Mg3ZnF8 (Immm)

This crystal was built from Mg3ZnF8 (Cmmm; itself made from MgF2 by substitution) by rearranging the Mg and Zn atoms into a pattern of space group Immm.

How was it computed?
PBEsol: plane-wave DFT (VASP), gave the structure
HSE06: hybrid DFT (VASP), at the PBEsol geometry
SevenNet-l3i5: machine-learned potential, relaxed for itself
GLLB-SC: DFT with a model potential (GPAW), at the PBEsol geometry

Computing times, on virtual CPUs of a shared server
Method | k-points | One run
PBEsol (VASP) | 4×4×4 | not given
GLLB-SC (GPAW) | 4×4×4 | 5.1 min on 8 CPUs
HSE06 (VASP) | 2×2×2 | not given
SevenNet-l3i5 | n/a | 2 s on 1 CPU
One run is the wall time to compute the 24-atom cell from scratch, at fixed geometry with those k-points, plus any analysis of its bands, orbitals and charges, which differs between methods.

Where are the atoms?
data_Mg3ZnF8
_symmetry_space_group_name_H-M 'Immm'
_symmetry_Int_Tables_number 71
_cell_length_a 6.57
_cell_length_b 6.586
_cell_length_c 12.309
_cell_angle_alpha 90
_cell_angle_beta 90
_cell_angle_gamma 90
loop_
_atom_site_label
_atom_site_fract_x
_atom_site_fract_y
_atom_site_fract_z
F1 0.1963 0 0.1248
F2 0.1931 0 0.3748
F3 0 0.2994 0
F4 0.5 0.1966 0
F5 0 0.3011 0.2538
Mg1 0 0 0
Mg2 0 0 0.5
Mg3 0 0 0.2488
Mg4 0.5 0 0.1239
Zn1 0 0.5 0.1262

Mg has 6 F at 1.97 to 2.01 Å; Zn has 6 F at 2.02 to 2.04 Å.

What is known of its stability?
At 0 K, SevenNet-l3i5 finds no imaginary vibration at the zone centre.

What does the calculation predict?
Band gap (eV): PBEsol gives 5.36, HSE06 gives 8.00, GLLB-SC gives 9.72
Formation energy (eV/atom): PBEsol gives −3.251, SevenNet-l3i5 gives −3.268
Volume per atom (Å³): PBEsol gives 11.10, SevenNet-l3i5 gives 11.54
Bulk modulus (GPa): SevenNet-l3i5 gives 90
Harmonic-mean electron mass (m_e): PBEsol gives 0.538, GLLB-SC gives 0.695

In PBEsol the gap is indirect; the valence edge is mainly F p and Zn d.